Relaxed structures: SrMnSn

One point defect at a time was put into SrMnSn: Sr vacancy; Sn vacancy; Sn interstitial. The perfect cell has 24 atoms. Its lattice was held, and the atoms relaxed.

A neutral Sr vacancy in SrMnSn (P4/nmm), 24-atom cell, spin-polarized, relaxed in r2SCAN:
23
Lattice="-4.6772 4.6772 0 -4.6772 -4.6772 0 4.6772 0 15.3935" pbc="T T T"
Mn -7.016 -2.219 0.062
Mn -9.221 0 0.072
Mn -4.811 0 0.072
Mn -7.016 2.219 0.062
Sn -4.677 -2.339 1.586
Sn -4.677 2.339 1.586
Sr -2.339 0 2.426
Sr -4.677 -2.339 5.047
Sr -4.677 2.339 5.047
Sn -2.339 0 6.037
Sn -7.016 0 6.132
Mn -2.339 -2.334 7.682
Mn -4.673 0 7.682
Mn -0.004 0 7.682
Mn -2.339 2.334 7.682
Sn 0 -2.339 9.331
Sn 0 2.339 9.331
Sr -2.339 0 10.197
Sr 2.339 0 10.214
Sr 0 -2.339 12.96
Sr 0 2.339 12.96
Sn -2.339 0 13.698
Sn 2.339 0 13.909

A neutral Sr vacancy in SrMnSn (P4/nmm), 24-atom cell, spin-polarized, relaxed in PBEsol:
23
Lattice="-4.5692 4.5692 0 -4.5692 -4.5692 0 4.5692 0 15.0728" pbc="T T T"
Mn -6.854 -2.135 0.063
Mn -8.989 0 0.063
Mn -4.718 0 0.063
Mn -6.854 2.135 0.063
Sn -4.569 -2.285 1.512
Sn -4.569 2.285 1.512
Sr -2.285 0 2.359
Sr -4.569 -2.285 4.976
Sr -4.569 2.285 4.976
Sn -2.285 0 5.922
Sn -6.854 0 6.118
Mn -2.285 -2.237 7.511
Mn -4.522 0 7.511
Mn -0.047 0 7.511
Mn -2.285 2.237 7.511
Sn 0 -2.285 9.059
Sn 0 2.285 9.059
Sr -2.285 0 9.966
Sr 2.285 0 9.952
Sr 0 -2.285 12.709
Sr 0 2.285 12.709
Sn -2.285 0 13.442
Sn 2.285 0 13.734

A neutral Sn vacancy in SrMnSn (P4/nmm), 24-atom cell, spin-polarized, relaxed in r2SCAN:
23
Lattice="-4.6772 4.6772 0 -4.6772 -4.6772 0 4.6772 0 15.3935" pbc="T T T"
Mn -2.339 -2.332 0.02
Mn -4.671 0 0.02
Mn -0.007 0 0.02
Mn -2.339 2.332 0.02
Sn -4.677 -2.339 1.67
Sn -4.677 2.339 1.67
Sr -7.016 0 2.467
Sr -2.339 0 2.577
Sr -4.677 -2.339 5.261
Sr -4.677 2.339 5.261
Sn -2.339 0 6.223
Mn -2.339 -2.652 7.628
Mn -4.991 0 7.628
Mn 0.314 0 7.628
Mn -2.339 2.652 7.628
Sn 0 -2.339 9.262
Sn 0 2.339 9.262
Sr -2.339 0 9.969
Sr 2.339 0 10.279
Sr 0 -2.339 12.863
Sr 0 2.339 12.863
Sn -2.339 0 13.787
Sn 2.339 0 13.796

A neutral Sn vacancy in SrMnSn (P4/nmm), 24-atom cell, spin-polarized, relaxed in PBEsol:
23
Lattice="-4.5692 4.5692 0 -4.5692 -4.5692 0 4.5692 0 15.0728" pbc="T T T"
Mn -6.854 -2.261 0.029
Mn -9.115 0 0.029
Mn -4.592 0 0.029
Mn -6.854 2.261 0.029
Sn -4.569 -2.285 1.578
Sn -4.569 2.285 1.578
Sr -6.854 0 2.44
Sr -2.285 0 2.492
Sr -4.569 -2.285 5.165
Sr -4.569 2.285 5.165
Sn -2.285 0 6.223
Mn -2.285 -2.745 7.445
Mn -5.03 0 7.445
Mn 0.461 0 7.445
Mn -2.285 2.745 7.445
Sn 0 -2.285 8.981
Sn 0 2.285 8.981
Sr -2.285 0 9.712
Sr 2.285 0 10.108
Sr 0 -2.285 12.637
Sr 0 2.285 12.637
Sn -2.285 0 13.523
Sn 2.285 0 13.609

A neutral Sn interstitial in SrMnSn (P4/nmm), 24-atom cell, spin-polarized, relaxed in r2SCAN:
25
Lattice="-4.6772 4.6772 0 -4.6772 -4.6772 0 4.6772 0 15.3935" pbc="T T T"
Mn -4.662 -4.592 0.18
Mn -6.913 -2.353 0.166
Mn -2.427 -2.353 0.194
Mn -4.662 -0.114 0.18
Sn -4.656 2.324 1.675
Sn -4.675 -2.353 1.834
Sr -7.005 -0.016 2.589
Sr -2.328 -0.014 2.589
Sr -4.749 2.324 5.03
Sr -4.664 -2.353 5.144
Sn -2.315 -0.078 6.084
Sn -6.992 0.048 6.084
Mn -2.73 2.324 7.472
Mn 0.072 -0.301 7.592
Mn -4.605 0.271 7.592
Mn -2.18 -2.353 7.941
Sn -0.213 2.324 8.284
Sn 0.147 -2.353 9.529
Sr 2.771 -0.364 10.347
Sr -1.907 0.334 10.347
Sn -3.562 -2.353 10.621
Sr -0.06 -2.353 12.964
Sr 0.009 2.324 13.47
Sn -2.327 0.01 13.99
Sn 2.35 -0.04 13.99

A neutral Sn interstitial in SrMnSn (P4/nmm), 24-atom cell, spin-polarized, relaxed in PBEsol:
25
Lattice="-4.5692 4.5692 0 -4.5692 -4.5692 0 4.5692 0 15.0728" pbc="T T T"
Mn -4.557 -4.492 0.167
Mn -6.763 -2.299 0.16
Mn -2.374 -2.299 0.175
Mn -4.557 -0.105 0.167
Sn -4.557 2.27 1.572
Sn -4.57 -2.299 1.728
Sr -6.844 -0.012 2.507
Sr -2.275 -0.017 2.507
Sr -4.606 2.27 4.925
Sr -4.55 -2.299 4.959
Sn -2.228 -0.092 6.061
Sn -6.798 0.063 6.061
Mn -2.807 2.27 7.363
Mn 0.112 -0.375 7.496
Mn -4.457 0.346 7.496
Mn -2.086 -2.299 7.8
Sn -0.252 2.27 7.965
Sn 0.082 -2.299 9.43
Sr -1.857 0.367 10.105
Sr -1.857 4.173 10.105
Sn -3.444 -2.299 10.299
Sr -0.049 -2.299 12.76
Sr 0.011 2.27 13.15
Sn -2.28 0.002 13.738
Sn 2.289 -0.03 13.738
